Relaxed structures: TlO4Br

In TlO4Br, one Tl atom in 4 was replaced by Cd or Sn. All runs used one cell of 24 atoms, in which the atoms and the lattice relaxed.

TlO4Br (Pnma), relaxed in r2SCAN (VASP):
{"group": "Pnma", "cell": {"a": 9.16, "b": 6.061, "c": 7.637}, "sites": [["Br", "4c", 0.075, 0.25, 0.6838], ["O", "4c", 0.0769, 0.75, 0.4276], ["O", "4c", 0.2158, 0.25, 0.5524], ["O", "8d", 0.0824, 0.031, 0.8097], ["Tl", "4c", 0.1759, 0.25, 0.1659]]}

TlO4Br (Pnma), relaxed in PBEsol (VASP):
{"group": "Pnma", "cell": {"a": 9.149, "b": 6.044, "c": 7.629}, "sites": [["Br", "4c", 0.0716, 0.25, 0.6833], ["O", "4c", 0.0829, 0.75, 0.4253], ["O", "4c", 0.2115, 0.25, 0.5482], ["O", "8d", 0.0808, 0.029, 0.8099], ["Tl", "4c", 0.1786, 0.25, 0.1641]]}

TlO4Br (Pnma), relaxed in TM (VASP):
{"group": "Pnma", "cell": {"a": 9.129, "b": 5.913, "c": 7.494}, "sites": [["Br", "4c", 0.0772, 0.25, 0.6871], ["O", "4c", 0.0735, 0.75, 0.4328], ["O", "4c", 0.2229, 0.25, 0.5577], ["O", "8d", 0.0823, 0.0247, 0.8171], ["Tl", "4c", 0.1758, 0.25, 0.1699]]}

Cd substituting for Tl in TlO4Br (Pnma), 1 in 4, spin-polarized, relaxed in r2SCAN (VASP):
24
Lattice="0 5.7846 0 0.0921 0 7.7505 9.0513 0 0.1105" pbc="T T T"
O 2.382 4.338 0.422
O 5.063 4.338 0.643
Br 3.639 4.338 1.482
O 8.944 0.027 1.685
O 8.944 2.865 1.685
Cd 1.667 1.446 1.916
O 3.537 0.214 2.165
O 3.537 2.678 2.165
Tl 6.043 1.446 2.516
Br 8.781 4.338 2.552
O 7.303 4.338 3.261
O 0.917 4.338 3.57
O 1.862 1.446 4.298
O 8.254 1.446 4.699
O 5.432 0.117 5.287
O 5.432 2.775 5.287
Br 0.619 1.446 5.386
Tl 2.983 4.338 5.441
Br 5.245 1.446 6.231
O 0.757 0.125 6.333
O 0.757 2.767 6.333
Tl 7.447 4.338 6.706
O 3.76 1.446 6.891
O 6.414 1.446 7.379

Cd substituting for Tl in TlO4Br (Pnma), 1 in 4, spin-polarized, relaxed in PBEsol (VASP):
24
Lattice="0 5.7523 0 -0.0056 0 7.9856 8.9695 0 0.0007" pbc="T T T"
O 2.356 4.314 0.358
O 5.042 4.314 0.669
Br 3.584 4.314 1.461
O 8.859 0.033 1.614
O 8.859 2.844 1.614
Cd 1.609 1.438 2.11
O 3.48 0.218 2.187
O 3.48 2.659 2.187
Tl 5.923 1.438 2.523
Br 8.694 4.314 2.508
O 7.196 4.314 3.188
O 0.928 4.314 3.637
O 1.822 1.438 4.451
O 8.105 1.438 4.554
O 5.345 0.095 5.43
O 5.345 2.781 5.43
Br 0.492 1.438 5.46
Tl 2.858 4.314 5.661
O 0.571 0.103 6.412
Br 5.158 1.438 6.37
O 0.571 2.773 6.412
O 3.671 1.438 7.044
Tl 7.279 4.314 7.03
O 6.339 1.438 7.525

Cd substituting for Tl in TlO4Br (Pnma), 1 in 4, spin-polarized, relaxed in TM (VASP):
24
Lattice="0 5.6807 0 0.1092 0 7.403 9.0138 0 0.1259" pbc="T T T"
O 4.925 4.261 0.373
O 2.236 4.261 0.54
Cd 1.712 1.42 1.438
Br 3.643 4.261 1.432
O 8.826 0.076 1.613
O 8.826 2.765 1.613
O 3.582 0.265 2.085
O 3.582 2.575 2.085
Tl 6.143 1.42 2.486
Br 8.689 4.261 2.472
O 7.17 4.261 3.132
O 0.799 4.261 3.554
O 1.863 1.42 4.008
O 8.224 1.42 4.66
O 5.425 0.09 5.04
O 5.425 2.75 5.04
Tl 3.041 4.261 5.128
Br 0.714 1.42 5.193
Br 5.216 1.42 5.994
O 0.924 0.117 6.183
O 0.924 2.723 6.183
Tl 7.521 4.261 6.327
O 3.692 1.42 6.605
O 6.375 1.42 7.162
